Relaxed structures: BaSrRu2O6

One point defect at a time was put into BaSrRu2O6: O vacancy (site 3 of 4); O interstitial; Ru interstitial. The perfect cell has 30 atoms. Its lattice was held, and the atoms relaxed.

A neutral O vacancy (site 3 of 4) in BaSrRu2O6 (Amm2), 30-atom cell, relaxed in PBEsol:
29
Lattice="0 4.8557 5.1364 0 4.8557 -5.1364 -7.4463 0 0" pbc="T T T"
O -0.005 4.856 -4.57
Sr -0.017 3.219 -2.609
Ba -3.74 4.856 -2.616
Sr -0.017 6.493 -2.609
O -1.483 1.546 -1.269
O -1.483 8.165 -1.269
O -5.952 1.632 -1.218
O -5.966 4.856 -1.209
O -1.498 4.856 -1.206
O -5.952 8.079 -1.218
O -3.727 3.291 -0.393
O -3.727 6.421 -0.393
Ru -5.607 3.249 -0.002
Ru -1.839 3.305 -0.04
Ru -1.839 6.407 -0.04
Ru -5.607 6.463 -0.002
O -0.016 3.294 0.554
O -0.016 6.417 0.554
O -5.337 1.628 1.201
O -2.128 1.635 1.18
O -5.28 4.856 1.221
O -5.337 8.083 1.201
O -2.128 8.076 1.18
Ba -3.728 3.214 2.57
Sr -7.355 4.856 2.587
Ba -3.728 6.497 2.57
O -3.725 4.856 4.707
Ru -5.605 4.856 5.127
Ru -1.837 4.856 5.1

A neutral O interstitial in BaSrRu2O6 (Amm2), 30-atom cell, relaxed in PBEsol:
31
Lattice="0 4.8557 5.1364 0 4.8557 -5.1364 -7.4463 0 0" pbc="T T T"
O -0.02 4.866 -4.575
Sr -7.279 6.385 -2.689
Sr -0.037 3.237 -2.577
Ba -3.708 4.841 -2.562
O -1.531 7.371 -1.467
O -5.967 1.634 -1.213
O -5.967 4.841 -1.213
O -5.977 8.093 -1.206
O -1.485 1.699 -1.141
O -1.485 4.776 -1.141
O -3.708 3.237 -0.435
O -3.75 6.437 -0.393
Ru -1.871 0.13 0.039
Ru -5.597 3.237 -0.023
Ru -1.871 6.344 0.039
Ru -5.621 6.481 -0.021
Ru -1.83 3.237 0.069
O -7.424 3.237 0.632
O -0.02 6.464 0.562
O -5.272 1.612 1.166
O -5.272 4.863 1.166
O -5.367 8.093 1.202
O -2.123 8.093 1.19
O -2.155 1.646 1.276
O -2.155 4.829 1.276
Sr -7.279 4.945 2.447
Ba -3.796 3.237 2.551
Ba -3.708 6.489 2.574
O -1.531 3.959 3.67
O -3.75 4.893 4.743
Ru -5.621 4.849 5.116

A neutral Ru interstitial in BaSrRu2O6 (Amm2), 30-atom cell, relaxed in PBEsol:
{"group": "Amm2", "cell": {"a": 7.446, "b": 9.711, "c": 10.273}, "sites": [["Ba", "2a", 0, 0, 0.9066], ["Ba", "4d", 0, 0.1649, 0.4079], ["O", "2a", 0, 0, 0.6178], ["O", "2b", 0.5, 0, 0.7189], ["O", "4c", 0.2628, 0, 0.2828], ["O", "4c", 0.3062, 0, 0.0359], ["O", "4d", 0, 0.1597, 0.1108], ["O", "4e", 0.5, 0.197, 0.2169], ["O", "8f", 0.2098, 0.1671, 0.7807], ["O", "8f", 0.2896, 0.164, 0.5427], ["Ru", "2b", 0.5, 0, 0.1726], ["Ru", "4c", 0.246, 0, 0.6643], ["Ru", "8f", 0.2471, 0.1762, 0.1581], ["Sr", "2b", 0.5, 0, 0.4557], ["Sr", "4e", 0.5, 0.1688, 0.9072]]}
